Relaxed structures from a DFT study of P on Zr's site in ZrO2 (P21/c)

They can include metastable forms and reference structures, such as a clean host or a free molecule. Learned potentials proposed many of the starting structures, and made any amorphous part.

A periodic cell (O48PZr23, net moment 1 μB), relaxed in HSE06:
72
Lattice="6.0144 -5.2253 -5.2696 6.0144 5.2253 -5.2696 3.4302 0 10.5104" pbc="T T T"
O 8.478 0.856 -7.076
Zr 10.245 -0.215 -6.841
Zr 7.309 2.436 -6.371
O 9.028 -1.764 -5.998
O 10.891 1.289 -5.327
O 6.187 3.881 -5.275
O 6.249 -1.279 -5.144
O 11.398 -1.247 -5.135
O 8.071 -3.623 -4.398
O 8.081 1.789 -4.421
Zr 9.898 -2.326 -4.173
Zr 9.831 2.759 -4.216
Zr 6.898 0.215 -3.754
Zr 12.096 0.225 -3.729
O 8.635 -0.902 -3.445
O 5.356 1.32 -2.776
O 10.502 1.335 -2.758
O 5.225 -3.775 -2.605
O 5.846 -1.3 -2.526
O 10.967 -1.329 -2.525
O 5.7 3.801 -2.448
O 7.72 -4.304 -2.024
O 12.857 0.936 -1.899
O 2.515 0.895 -1.822
O 7.683 0.898 -1.845
Zr 4.23 -0.205 -1.561
Zr 9.372 -0.218 -1.542
Zr 14.601 -0.204 -1.531
Zr 6.381 -2.774 -1.11
Zr 6.475 2.401 -1.147
O 8.215 3.562 -0.854
O 3.07 -1.743 -0.801
O 8.18 -1.746 -0.848
O 4.913 1.282 -0.134
O 10.065 1.278 -0.143
O 5.384 -1.275 0.097
O 10.487 -1.268 0.112
O 7.278 -3.582 0.663
O 7.245 1.741 0.773
O 12.399 1.701 0.768
Zr 8.935 -2.395 1.054
Zr 8.963 2.844 1.084
Zr 11.186 0.231 1.531
Zr 6.063 0.253 1.499
O 7.725 -0.921 1.808
O 12.871 -0.898 1.837
O 2.615 -0.709 1.759
P 1.555 0.427 1.755
O 7.773 4.315 1.835
O 9.67 -3.879 2.423
O 4.472 1.349 2.488
O 9.599 1.359 2.481
O 4.882 -1.353 2.721
O 10.05 -1.346 2.733
O 10.127 3.891 2.688
O 6.805 0.912 3.389
Zr 8.508 -0.222 3.735
Zr 3.519 -0.237 3.809
Zr 10.705 -2.82 4.089
Zr 5.648 -2.859 4.159
Zr 5.66 2.428 4.169
O 7.287 -1.667 4.466
O 7.271 3.599 4.479
O 9.11 -3.811 4.961
O 9.209 1.244 5.119
O 4.079 1.264 5.111
O 4.543 -1.265 5.367
O 6.415 1.734 6.032
Zr 8.16 2.909 6.347
Zr 8.146 -2.463 6.354
Zr 5.253 0.233 6.776
O 6.93 -0.904 7.09

A periodic cell (O48PZr23, charge -1), relaxed in HSE06:
72
Lattice="6.0144 -5.2253 -5.2696 6.0144 5.2253 -5.2696 3.4302 0 10.5104" pbc="T T T"
O 8.457 0.833 -7.065
Zr 10.244 -0.213 -6.83
Zr 7.302 -2.846 -6.389
Zr 7.304 2.427 -6.375
O 9.031 -1.747 -6.007
O 10.9 1.283 -5.309
O 6.134 3.809 -5.339
O 6.256 -1.294 -5.134
O 11.401 -1.25 -5.126
O 8.148 -3.587 -4.414
O 8.073 1.806 -4.417
Zr 9.876 -2.34 -4.168
Zr 9.82 2.809 -4.199
Zr 6.901 0.214 -3.755
Zr 12.072 0.233 -3.726
O 8.643 -0.881 -3.444
O 5.352 1.296 -2.782
O 10.491 1.361 -2.751
O 5.15 -3.745 -2.561
O 5.863 -1.31 -2.525
O 10.956 -1.312 -2.514
O 5.643 3.754 -2.428
O 7.759 -4.257 -2.04
O 12.846 0.942 -1.898
O 2.528 0.884 -1.831
O 7.68 0.902 -1.845
Zr 4.244 -0.22 -1.559
Zr 9.37 -0.213 -1.536
Zr 14.588 -0.21 -1.54
Zr 6.408 -2.816 -1.123
Zr 6.467 2.394 -1.141
O 8.205 3.562 -0.859
O 3.063 -1.744 -0.807
O 8.181 -1.723 -0.83
O 4.926 1.274 -0.138
O 10.061 1.281 -0.14
O 5.388 -1.277 0.097
O 10.487 -1.266 0.121
O 7.285 -3.584 0.676
O 7.255 1.735 0.775
O 12.388 1.707 0.777
Zr 8.945 -2.399 1.061
Zr 8.964 2.853 1.076
Zr 6.07 0.247 1.506
Zr 11.187 0.227 1.534
P 1.47 0.395 1.679
O 7.736 -0.924 1.815
O 12.87 -0.889 1.826
O 2.737 -0.654 1.765
O 7.764 4.315 1.835
O 9.679 -3.891 2.422
O 4.527 1.376 2.494
O 9.599 1.363 2.48
O 10.058 -1.36 2.743
O 4.93 -1.339 2.739
O 10.133 3.893 2.671
O 6.83 0.916 3.396
Zr 8.518 -0.237 3.74
Zr 3.48 -0.211 3.765
Zr 5.64 -2.843 4.16
Zr 5.655 2.424 4.159
O 7.29 -1.668 4.473
O 7.228 3.621 4.482
O 9.096 -3.812 4.944
O 9.212 1.212 5.122
O 4.077 1.274 5.106
O 4.53 -1.258 5.358
O 6.415 1.726 6.029
Zr 8.14 2.898 6.345
Zr 8.149 -2.475 6.361
Zr 5.25 0.222 6.769
O 6.937 -0.912 7.088

A periodic cell (O48PZr23, charge +1), relaxed in DD-RSH-CAM:
72
Lattice="6.0144 -5.2253 -5.2696 6.0144 5.2253 -5.2696 3.4302 0 10.5104" pbc="T T T"
O 8.477 0.84 -7.124
Zr 10.237 -0.246 -6.822
Zr 7.429 2.333 -6.426
O 8.998 -1.747 -5.958
O 10.93 1.247 -5.36
O 6.216 -1.194 -5.166
O 11.367 -1.293 -5.087
O 8.085 -3.783 -4.531
O 8.144 1.738 -4.482
O 6.563 4.63 -4.523
Zr 9.875 -2.375 -4.167
Zr 9.89 2.73 -4.223
Zr 4.654 2.851 -4.048
Zr 6.925 0.215 -3.766
Zr 12.088 0.203 -3.78
O 8.635 -0.956 -3.426
O 5.37 1.242 -2.794
O 10.528 1.312 -2.788
O 5.102 -3.766 -2.62
O 5.842 -1.334 -2.554
O 10.998 -1.347 -2.496
O 7.529 -4.535 -2.292
O 5.566 3.672 -2.343
O 12.877 1.009 -1.993
O 2.554 0.929 -1.897
O 7.711 0.891 -1.883
Zr 4.236 -0.247 -1.574
Zr 9.383 -0.25 -1.558
Zr 14.544 -0.066 -1.582
Zr 6.386 -2.859 -1.208
Zr 6.491 2.335 -1.114
O 8.19 -1.793 -0.882
O 3.076 -1.747 -0.792
O 8.184 3.55 -0.829
O 10.076 1.254 -0.174
O 4.938 1.225 -0.137
O 5.417 -1.345 0.086
O 10.493 -1.297 0.099
O 7.341 -3.699 0.528
O 12.413 1.651 0.714
O 7.264 1.684 0.763
Zr 8.909 -2.417 1.005
Zr 8.931 2.831 1.115
P 1.605 0.187 1.49
Zr 6.054 0.212 1.499
Zr 11.169 0.207 1.476
O 2.796 -0.764 1.722
O 7.709 -0.972 1.829
O 12.818 -0.957 1.879
O 7.758 4.298 1.87
O 9.687 -3.892 2.355
O 9.641 1.344 2.441
O 4.498 1.34 2.483
O 10.032 -1.346 2.717
O 4.9 -1.351 2.781
O 10.076 3.907 2.888
O 6.859 0.971 3.353
Zr 8.511 -0.22 3.726
Zr 3.459 -0.247 3.783
Zr 10.738 -2.806 4.04
Zr 5.635 -2.843 4.164
Zr 5.711 2.422 4.15
O 7.234 -1.593 4.498
O 7.531 3.627 4.59
O 9.074 -3.671 4.849
O 4.16 1.251 5.045
O 9.265 1.405 5.112
O 4.469 -1.283 5.427
O 6.441 1.726 6.021
Zr 8.124 -2.447 6.335
Zr 5.252 0.215 6.768
O 6.881 -0.954 7.116

A periodic cell (O48PZr23, net moment 1 μB), relaxed in DD-RSH-CAM:
72
Lattice="6.0144 -5.2253 -5.2696 6.0144 5.2253 -5.2696 3.4302 0 10.5104" pbc="T T T"
O 8.488 0.876 -7.105
Zr 10.233 -0.214 -6.844
Zr 7.308 2.434 -6.372
O 9.015 -1.742 -5.976
O 10.898 1.3 -5.33
O 6.156 3.85 -5.282
O 6.234 -1.291 -5.129
O 11.385 -1.239 -5.124
O 8.107 -3.645 -4.422
O 8.097 1.764 -4.45
Zr 9.899 -2.318 -4.171
Zr 9.831 2.754 -4.219
Zr 6.9 0.214 -3.756
Zr 12.101 0.23 -3.73
O 8.621 -0.925 -3.418
O 5.369 1.312 -2.791
O 10.518 1.331 -2.768
O 5.23 -3.769 -2.6
O 5.832 -1.292 -2.518
O 10.951 -1.329 -2.517
O 5.663 3.783 -2.432
O 7.749 -4.266 -2.041
O 7.701 0.922 -1.875
O 12.873 0.955 -1.923
O 2.529 0.918 -1.847
Zr 4.223 -0.208 -1.562
Zr 9.369 -0.221 -1.54
Zr 14.592 -0.213 -1.527
Zr 6.478 2.392 -1.152
Zr 6.377 -2.766 -1.109
O 3.053 -1.718 -0.776
O 8.159 -1.714 -0.817
O 8.201 3.58 -0.832
O 10.082 1.28 -0.153
O 4.934 1.282 -0.148
O 5.374 -1.281 0.104
O 10.468 -1.271 0.124
O 7.289 -3.598 0.643
O 12.414 1.678 0.743
O 7.261 1.719 0.75
Zr 8.926 -2.39 1.057
Zr 8.958 2.846 1.087
Zr 11.191 0.234 1.524
Zr 6.069 0.257 1.497
O 7.71 -0.94 1.835
O 2.613 -0.71 1.785
P 1.603 0.45 1.76
O 12.858 -0.914 1.855
O 7.757 4.293 1.86
O 9.686 -3.876 2.411
O 4.495 1.348 2.475
O 9.615 1.36 2.467
O 4.87 -1.358 2.735
O 10.035 -1.344 2.749
O 10.112 3.897 2.695
O 6.822 0.935 3.368
Zr 8.5 -0.226 3.74
Zr 3.52 -0.244 3.819
Zr 10.706 -2.818 4.083
Zr 5.656 -2.865 4.154
Zr 5.662 2.428 4.165
O 7.275 -1.65 4.489
O 7.239 3.626 4.506
O 9.126 -3.812 4.949
O 9.227 1.229 5.108
O 4.095 1.263 5.099
O 4.528 -1.266 5.377
O 6.428 1.71 6.008
Zr 8.141 2.903 6.349
Zr 8.14 -2.466 6.355
Zr 5.255 0.233 6.777
O 6.915 -0.925 7.11

A periodic cell (O48PZr23, charge -1), relaxed in DD-RSH-CAM:
72
Lattice="6.0144 -5.2253 -5.2696 6.0144 5.2253 -5.2696 3.4302 0 10.5104" pbc="T T T"
O 8.471 0.858 -7.095
Zr 10.236 -0.211 -6.828
Zr 7.304 -2.846 -6.394
Zr 7.303 2.423 -6.376
O 9.018 -1.727 -5.983
O 10.915 1.291 -5.314
O 6.105 3.781 -5.347
O 6.241 -1.303 -5.117
O 11.389 -1.247 -5.112
O 8.179 -3.614 -4.437
O 8.092 1.778 -4.447
Zr 9.876 -2.333 -4.164
Zr 9.819 2.809 -4.199
Zr 6.904 0.213 -3.756
Zr 12.078 0.238 -3.73
O 8.628 -0.905 -3.415
O 5.367 1.29 -2.793
O 10.508 1.359 -2.764
O 5.154 -3.732 -2.553
O 5.847 -1.302 -2.511
O 10.943 -1.309 -2.503
O 5.614 3.74 -2.41
O 7.779 -4.229 -2.064
O 2.542 0.909 -1.856
O 7.696 0.925 -1.871
O 12.86 0.962 -1.922
Zr 4.237 -0.219 -1.557
Zr 9.365 -0.213 -1.533
Zr 14.58 -0.217 -1.538
Zr 6.408 -2.81 -1.122
Zr 6.471 2.389 -1.144
O 3.048 -1.721 -0.783
O 8.163 -1.697 -0.802
O 8.193 3.581 -0.838
O 10.077 1.284 -0.153
O 4.945 1.274 -0.149
O 5.373 -1.281 0.107
O 10.469 -1.267 0.133
O 7.299 -3.604 0.652
O 7.271 1.714 0.751
O 12.404 1.683 0.75
Zr 8.938 -2.397 1.063
Zr 8.96 2.855 1.078
Zr 11.188 0.231 1.529
Zr 6.077 0.251 1.505
P 1.5 0.405 1.681
O 7.721 -0.945 1.84
O 12.856 -0.903 1.846
O 2.736 -0.661 1.788
O 7.748 4.293 1.859
O 9.693 -3.89 2.408
O 4.546 1.375 2.482
O 9.613 1.363 2.466
O 10.117 3.897 2.68
O 10.043 -1.359 2.757
O 4.919 -1.338 2.754
O 6.849 0.938 3.373
Zr 8.512 -0.243 3.745
Zr 3.48 -0.214 3.773
Zr 5.645 -2.845 4.156
Zr 5.659 2.422 4.154
O 7.277 -1.652 4.496
O 7.205 3.644 4.51
O 9.104 -3.805 4.927
O 9.232 1.199 5.11
O 4.093 1.275 5.091
O 4.515 -1.258 5.369
O 6.427 1.703 6.002
Zr 8.141 -2.473 6.364
Zr 8.127 2.892 6.351
Zr 5.251 0.223 6.769
O 6.92 -0.932 7.113
